Relaxed structures: Zn2SSe

In Zn2SSe, every Zn atom was replaced by Mg or Cd. Each began in the structure of Zn2SSe, and the atoms and the lattice relaxed within its symmetry.

Mg2SSe (R3m), relaxed in PBE (VASP):
{"group": "R3m", "cell": {"a": 4.128, "c": 20.26}, "sites": [["Mg", "3a", 0, 0, 0.0039], ["Mg", "3a", 0, 0, 0.4963], ["S", "3a", 0, 0, 0.1255], ["Se", "3a", 0, 0, 0.6243]]}
